Crystal record: Cu3CoPtNi (P4mm)

This crystal was derived from Fe3CoPtNi (P4mm; itself made from NiFe by substitution) by replacing Fe by Cu.

PBEsol: plane-wave DFT (GPAW), gave the structure
SevenNet-l3i5: machine-learned potential, relaxed for itself
r2SCAN: meta-GGA DFT (VASP), at the PBEsol geometry

Computing times, on virtual CPUs of a shared Intel Xeon server
Method | k-points | One run
PBEsol (GPAW) | 15×15×4 | 2.3 min on 8 CPUs
r2SCAN (VASP) | 15×15×4 | not given
SevenNet-l3i5 | n/a | under 1 s on 1 CPU
One run is the wall time to compute the 6-atom cell from scratch, at fixed geometry with those k-points, plus any analysis of its bands, orbitals and charges, which differs between methods.

The density of states is a broadened average over interpolated bands, and can be 20% or more from the value at the Fermi level itself. Bulk Cu3CoPtNi was computed with parallel spins. At its relaxed geometry under PBEsol, one antiparallel start ends about 305 meV per magnetic atom higher, and no other order was tried.

data_Cu3CoPtNi
_symmetry_space_group_name_H-M 'P4mm'
_symmetry_Int_Tables_number 99
_cell_length_a 2.623
_cell_length_b 2.623
_cell_length_c 10.32
_cell_angle_alpha 90
_cell_angle_beta 90
_cell_angle_gamma 90
loop_
_atom_site_label
_atom_site_fract_x
_atom_site_fract_y
_atom_site_fract_z
Cu1 0 0 0.9829
Cu2 0 0 0.3477
Cu3 0 0 0.6693
Co1 0.5 0.5 0.5099
Ni1 0.5 0.5 0.8247
Pt1 0.5 0.5 0.1655

Property | Method and value
Formation energy (eV/atom) | PBEsol gives 0.082, SevenNet-l3i5 gives 0.029
Spin moment per atom (μB) | PBEsol gives 0.36, r2SCAN gives 0.37
Volume per atom (Å³) | PBEsol gives 11.83, SevenNet-l3i5 gives 12.27
Bulk modulus (GPa) | SevenNet-l3i5 gives 160
Density of states at E_F (states/eV per atom) | PBEsol gives 1.04, r2SCAN gives 0.70

It has no band gap in PBEsol, and the states at the Fermi level are mainly Co d and Ni d.

At 0 K, SevenNet-l3i5 finds no imaginary vibration at the zone centre. In PBEsol it is unstable against its elements.